Relaxed structures: CsMgF3

In CsMgF3, a fraction x of the Mg atoms was replaced by Zn. Every composition used one cell of 10 atoms with 2 of these sites, and the atoms and the lattice relaxed.

CsMgF3 (Pm-3m), relaxed in PBEsol+U (VASP):
{"group": "Pm-3m", "cell": {"a": 4.174}, "sites": [["Cs", "1b", 0.5, 0.5, 0.5], ["F", "3d", 0, 0, 0.5], ["Mg", "1a", 0, 0, 0]]}

Cs2MgZnF6 (Fm-3m), relaxed in PBEsol+U (VASP):
{"group": "Fm-3m", "cell": {"a": 8.337}, "sites": [["Cs", "8c", 0.25, 0.25, 0.25], ["F", "24e", 0, 0, 0.2498], ["Mg", "4b", 0, 0, 0.5], ["Zn", "4a", 0, 0, 0]]}

CsZnF3 (Pm-3m), relaxed in PBEsol (Quantum ESPRESSO):
{"group": "Pm-3m", "cell": {"a": 4.197}, "sites": [["Cs", "1b", 0.5, 0.5, 0.5], ["F", "3d", 0, 0, 0.5], ["Zn", "1a", 0, 0, 0]]}

CsZnF3 (Pm-3m), relaxed in PBEsol+U (VASP):
{"group": "Pm-3m", "cell": {"a": 4.163}, "sites": [["Cs", "1b", 0.5, 0.5, 0.5], ["F", "3d", 0, 0, 0.5], ["Zn", "1a", 0, 0, 0]]}
